Crystal record: InBPAs (Pmm2)

This crystal was derived from InGaPAs (Pmm2; itself made from InGaAs2 by substitution) by replacing Ga by B.

VASP relaxed the cell in PBE, with PBE PAW potentials (B, P, As, In_d), a 520 eV cutoff, Gaussian smearing of 0.1 eV. A copy was also relaxed with the machine-learned potential PET-MAD-S 1.6.

Computing times, on virtual CPUs of a shared server
Method | k-points | One run
PBE (VASP) | 9×9×6 | not given
r2SCAN+D3(BJ) (GPAW) | 9×9×6 | 3.9 min on 2 CPUs
PET-MAD-S 1.6 | n/a | under 1 s on 1 CPU
One run is the wall time to compute the 4-atom cell from scratch, at fixed geometry with those k-points, plus any analysis of its bands, orbitals and charges, which differs between methods.

The density of states is a broadened average over interpolated bands, and can be 20% or more from the value at the Fermi level itself. The orbitals' densities at the program's own Fermi level add up to more than the PBE density of states. Two such values in three are over 10% too low, and some by half. The formation energy's elemental references include orthorhombic P.

Property | PBE | PET-MAD-S 1.6
Formation energy (eV/atom) | 0.139 | 0.023
Volume per atom (Å³) | 19.40 | 18.92
Bulk modulus (GPa) | n/a | 90
Density of states at E_F (states/eV per atom) | 0.08 | n/a

It has no band gap in PBE.

At 0 K, PET-MAD-S 1.6 finds no imaginary vibration in a supercell of 32 atoms. In PBE it is unstable against its elements.

Orthorhombic, Pmm2 (No. 25), with a = 3.628 Å, b = 3.737 Å, c = 5.722 Å
P 1b (0, 1/2, 0.192)
B 1d (1/2, 1/2, 0.009)
As 1c (1/2, 0, 0.811)
In 1a (0, 0, 0.487)